Magnetic moments of VRhO3 (R3c)

The starting structure is that of NiTiO3 (R3c), with Ti replaced by V, and Ni replaced by Rh.

Method
VASP relaxed the atoms and the lattice in PBE+U, with PBE PAW potentials (O, V_pv, Rh_pv), a 520 eV cutoff, Gaussian smearing of 0.05 eV, U = 3.25 eV on V d and 6×6×6 k-points along the computed cell's own vectors. r2SCAN was run once at that geometry, with no U, from the same starting spins. The spins are collinear and spin–orbit coupling is left out, so no moment has an orbital part. An atom's moment is the part within a sphere round it, so the atoms' moments needn't add up to the cell's. In a test, such moments on V to Ni lay typically 0.2 to 0.4 μB from measured ordered moments. In a test, a search of spin orders like the one below ended with antiparallel spins for three in four known antiferromagnets, and with parallel ones for seven in eight ferromagnets.

Computing times, on virtual CPUs of a shared Intel Xeon server
Method | k-points | Work | Runs | Total CPU time
PBE+U (VASP) | 6×6×6 | 1 cell of 10 atoms, relaxed | 6 | 49 min
r2SCAN (VASP) | 6×6×6 | 1 cell of 10 atoms, fixed geometry | 1 | 12 min
A total includes any relaxation, mostly from another method's geometry, and further runs for band edges, spin states, other properties or references, whose cells and meshes can differ.

The PBE+U formation energy is against the pure elements, each relaxed by the same method but with no U on V. It includes the fitted corrections of Wang et al. (2021) that the Materials Project uses: −0.687 eV for each O and −1.700 eV for each V. In a test on known compounds, such values lay typically 0.05 eV per atom from measured enthalpies, and over 0.18 in one case of ten. It doesn't show whether the crystal is stable against other compounds.

Structure
The crystal is trigonal (R3c). Its 10-atom cell in POSCAR format:
VRhO3
1.0
2.5791 1.489 4.6669
-2.5791 1.489 4.6669
0 -2.9781 4.6669
O V Rh
6 2 2
Direct
0.5592 0.9421 0.242
0.742 0.4421 0.0592
0.0592 0.742 0.4421
0.9421 0.242 0.5592
0.242 0.5592 0.9421
0.4421 0.0592 0.742
0.8441 0.8441 0.8441
0.3441 0.3441 0.3441
0.6513 0.6513 0.6513
0.1513 0.1513 0.1513

Spin moments in μB, in the same order of atoms:
PBE+U: −0.02 −0.02 −0.02 −0.02 −0.02 −0.02 1.88 1.88 0.06 0.06
r2SCAN: −0.02 −0.02 −0.02 −0.02 −0.02 −0.02 1.80 1.80 0.12 0.12

Results
Net spin moment of the 10-atom cell: PBE+U gives 4.00 μB, r2SCAN gives 4.00 μB
Formation energy: PBE+U gives −1.845 eV/atom
Volume: PBE+U gives 10.75 Å³ per atom

In PBE+U the state given has parallel spins, and a gap at the computed k-points. Its spins started with sizes of 3 μB on V and 1 μB on Rh. The crystal was first relaxed from a start with parallel spins, and two other patterns of signs were then tried at that geometry. The first state is the one given. The nearest other had antiparallel spins that cancel, and lay within 1 meV per atom of V of it, above or below. So small a difference leaves the true order open. The relaxation kept the symmetry of the atoms and their starting spins. Any distortions of under 0.02 Å were then averaged out.